Relaxed structures: YAlO3

The outermost plane of O on both faces of a (11-20) film of YAlO3 was replaced by S or Se. The film has 30 atoms in its cell. They relaxed, at the in-plane lattice that an earlier step gave it.

A (11-20) film of YAlO3, about 8 Å thick (on the ordered crystal's own axes), relaxed in PBEsol (VASP):
30
Lattice="5.1808 0.0001 0 -0.1527 7.379 0 0 0 20.4867" pbc="T T F"
O 4.467 2.66 6.675
O 2.603 6.195 6.675
O 1.021 0.738 7.3
Y 3.611 0.738 7.435
Y 3.535 4.427 7.621
Al 0.8 2.523 7.688
Al 1.089 6.331 7.688
O 0.945 4.427 7.796
O 2.509 2.414 8.554
O 4.561 6.441 8.554
O -0.036 2.427 9.304
O 1.925 6.428 9.304
O 3.535 4.427 9.935
Al 3.573 2.583 10.243
Y 0.945 4.427 10.157
Al 3.497 6.272 10.243
Y 1.021 0.738 10.33
O 3.611 0.738 10.552
O 2.001 2.738 11.183
O -0.112 6.117 11.183
O 4.637 2.751 11.933
O 2.432 6.104 11.933
O 1.021 0.738 12.69
Al 1.165 2.642 12.799
Al 0.724 6.213 12.799
Y 3.611 0.738 12.866
Y 3.535 4.427 13.052
O 0.945 4.427 13.187
O 2.679 2.506 13.812
O 4.391 6.349 13.812

A (11-20) film of YAlO3, about 8 Å thick (on the ordered crystal's own axes), with S for the outermost O, relaxed in PBEsol (VASP):
30
Lattice="5.1808 0.0001 0 -0.1527 7.379 0 0 0 20.1368" pbc="T T F"
S 4.587 2.606 5.833
S 2.483 6.249 5.833
Y 3.611 0.738 7.422
Y 3.535 4.427 7.455
O 1.021 0.738 7.596
Al 0.903 2.579 7.559
Al 0.986 6.276 7.559
O 0.945 4.427 7.674
O 2.601 2.56 8.349
O 4.469 6.295 8.349
O -0.026 2.557 9.138
O 1.915 6.298 9.138
O 3.535 4.427 10.014
Y 1.021 0.738 10.058
O 3.611 0.738 10.123
Al 3.573 2.583 10.068
Y 0.945 4.427 10.078
Al 3.497 6.272 10.068
O 1.992 2.609 10.999
O -0.103 6.246 10.999
O 4.546 2.606 11.788
O 2.524 6.249 11.788
O 1.021 0.738 12.463
O 0.945 4.427 12.541
Al 1.062 2.586 12.578
Al 0.827 6.268 12.578
Y 3.611 0.738 12.682
Y 3.535 4.427 12.715
S 2.559 2.56 14.304
S 4.511 6.295 14.304

A (11-20) film of YAlO3, about 8 Å thick (on the ordered crystal's own axes), with Se for the outermost O, relaxed in PBEsol (VASP):
30
Lattice="5.1808 0.0001 0 -0.1527 7.379 0 0 0 20.1368" pbc="T T F"
Se 4.608 2.604 5.652
Se 2.462 6.251 5.652
Y 3.611 0.738 7.431
Y 3.535 4.427 7.452
O 1.021 0.738 7.62
Al 0.92 2.58 7.558
Al 0.969 6.275 7.558
O 0.945 4.427 7.685
O 2.613 2.564 8.347
O 4.457 6.291 8.347
O -0.025 2.56 9.134
O 1.914 6.295 9.134
O 3.535 4.427 10.025
Y 1.021 0.738 10.058
O 3.611 0.738 10.112
Al 3.573 2.583 10.068
Y 0.945 4.427 10.078
Al 3.497 6.272 10.068
O 1.99 2.605 11.003
O -0.101 6.25 11.003
O 4.534 2.601 11.79
O 2.536 6.254 11.79
O 1.021 0.738 12.452
O 0.945 4.427 12.517
Al 1.045 2.586 12.579
Al 0.844 6.269 12.579
Y 3.611 0.738 12.685
Y 3.535 4.427 12.706
Se 2.539 2.561 14.485
Se 4.531 6.294 14.485
